Relaxed structures: PtNiGeSi

In PtNiGeSi at 7.5 GPa, every Ni atom was replaced by Co or Pd. Each began in the structure of PtNiGeSi, and the atoms and the lattice relaxed at 7.5 GPa within its symmetry.

PtCoGeSi (Pm), at 7.5 GPa, relaxed in PBEsol (VASP):
{"group": "Pm", "cell": {"a": 5.311, "b": 3.366, "c": 5.91, "beta": 90.57}, "sites": [["Co", "1a", 0.0167, 0, 0.1987], ["Co", "1a", 0.4984, 0, 0.3015], ["Ge", "1a", 0.6766, 0, 0.9473], ["Ge", "1b", 0.8158, 0.5, 0.3927], ["Pt", "1b", 0.0071, 0.5, 0.8125], ["Pt", "1b", 0.4946, 0.5, 0.6812], ["Si", "1a", 0.1806, 0, 0.5558], ["Si", "1b", 0.3102, 0.5, 0.1102]]}

PtPdGeSi (Pm), at 7.5 GPa, relaxed in PBEsol (VASP):
{"group": "Pm", "cell": {"a": 5.616, "b": 3.517, "c": 5.981, "beta": 90.0}, "sites": [["Ge", "1a", 0.6808, 0, 0.0794], ["Ge", "1b", 0.819, 0.5, 0.582], ["Pd", "1a", 0.0167, 0, 0.808], ["Pd", "1a", 0.4959, 0, 0.6925], ["Pt", "1b", 0.0037, 0.5, 0.1864], ["Pt", "1b", 0.4836, 0.5, 0.3151], ["Si", "1a", 0.1797, 0, 0.4172], ["Si", "1b", 0.3206, 0.5, 0.9194]]}
